Computed properties of TiFeCoPt (P4mm)

The starting structure is that of CoFe (Pm-3m), with 1/2 of the Co replaced by Ti and 1/2 of the Fe replaced by Pt in one ordered arrangement.

PBE: plane-wave DFT (VASP), gave the structure
PET-OMat-S: machine-learned potential, relaxed for itself

Computing times, on virtual CPUs of a shared server
Method | k-points | One run
PBE (VASP) | 13×13×7 | 3.6 min on 2 CPUs
PET-OMat-S | n/a | under 1 s on 1 CPU
One run is the wall time to compute the 4-atom cell from scratch, at fixed geometry with those k-points, plus any analysis of its bands, orbitals and charges, which differs between methods.

A machine-learned potential finds that this structure, once disturbed, distorts and gains at least 9 meV per atom. The density of states is a broadened average over interpolated bands, and can be 20% or more from the value at the Fermi level itself. The Fermi velocity is from interpolated bands, which at times puts it 10 to 20% too low. The spins were started parallel, and another order may lie lower. The k-mesh alone can make changes of about 3% in the density of states, so its trend here is hardly resolved.

Property | Method and value
Formation energy (eV/atom) | PBE gives −0.354, PET-OMat-S gives −0.365
Spin moment per atom (μB) | PBE gives 0.84
Volume per atom (Å³) | PBE gives 13.61, PET-OMat-S gives 13.56
Density of states at E_F (states/eV per atom) | PBE gives 0.92
Mean Fermi velocity (10⁵ m/s) | PBE gives 2.1

It has no band gap in PBE, and the states at the Fermi level are mainly Co d and Fe d. The force field EAM has no result, as it relaxes the parent to another structure.

At 0 K, PET-OMat-S finds almost no stiffness against one strain.

The crystal is tetragonal (P4mm). Its primitive cell in JSON:
{"lattice_angstrom": [[2.217, 0.0, 2.217], [2.217, 0.0, -2.217], [0.0, 5.5374, 0.0]], "species": ["Ti", "Fe", "Co", "Pt"], "fractional": [[0.5, 0.5, 0.2398], [0.0, 0.0, 0.9789], [0.5, 0.5, 0.7839], [0.0, 0.0, 0.4974]]}